Computed properties of Ti3TaO7 (C2221)

This crystal was derived from Y3TaO7 (C2221) by replacing Y by La, then replacing La by Ti.

Method
The geometry is from PBEsol (our DFT code, 420 eV cutoff) under symmetry constraints. Single-point runs followed with the hybrid HSE06 (VASP).

Computing times, on virtual CPUs of a shared AMD EPYC server
Method | k-points | One run
PBEsol (our DFT code) | 5×5×4 | 2.4 min on 1 CPU
r2SCAN (our DFT code) | 5×5×4 | 2.3 min on 2 CPUs
TASK (VASP) | 5×5×4 | not given
HSE06 (VASP) | 3×3×2 | not given
One run is the wall time to compute the 22-atom cell from scratch, at fixed geometry with those k-points, plus any analysis of its bands, orbitals and charges, which differs between methods.

An atom moved by 0.8 Å as the cell relaxed, so its bonds may not be those that it was built with. A machine-learned potential finds that this structure, once disturbed, distorts and gains at least 54 meV per atom. PBEsol: This metal's phonons change too much with the k-mesh or smearing to give. The density of states is a broadened average over interpolated bands, and can be 20% or more from the value at the Fermi level itself. The spins were started parallel, and another order may lie lower.

Structure
{"space_group": "C2221 (No. 20)", "abc_angstrom": [7.392, 9.905, 6.241], "angles": [90, 90, 90], "sites": [["O", "4b", 0, 0.1237, 0.75], ["O", "4b", 0, 0.6354, 0.25], ["O", "4b", 0, 0.1358, 0.25], ["O", "8c", 0.1965, 0.3634, 0.0518], ["O", "8c", 0.2211, 0.3774, 0.4701], ["Ti", "4a", 0.0609, 0, 0], ["Ti", "8c", 0.2693, 0.2316, 0.2607], ["Ta", "4a", 0.51, 0, 0]]}

Properties
Property | PBEsol | HSE06
Formation energy (eV/atom) | −2.771 | n/a
Spin moment per atom (μB) | 0.09 | 0.14
Volume per atom (Å³) | 10.39 | n/a
Density of states within 0.4 eV of E_F (states/eV per atom) | 0.62 | n/a

It has no band gap in PBEsol, and the states at the Fermi level are mainly Ti d. PBEsol+U in the program VASP disagrees on the density of states within 0.4 eV of E_F, giving 0.25 states/eV per atom. TASK in the program VASP disagrees on the density of states within 0.4 eV of E_F, giving 0.40 states/eV per atom. Local-orbital PBEsol in the program CP2K has no result, as it didn't converge within the allowed steps. The hybrid HSE06 in our DFT code has no result, as it relaxes the crystal to another structure.

Stability
At 0 K, PBEsol finds it unstable, with imaginary vibration at the zone centre (down to 212i cm⁻¹).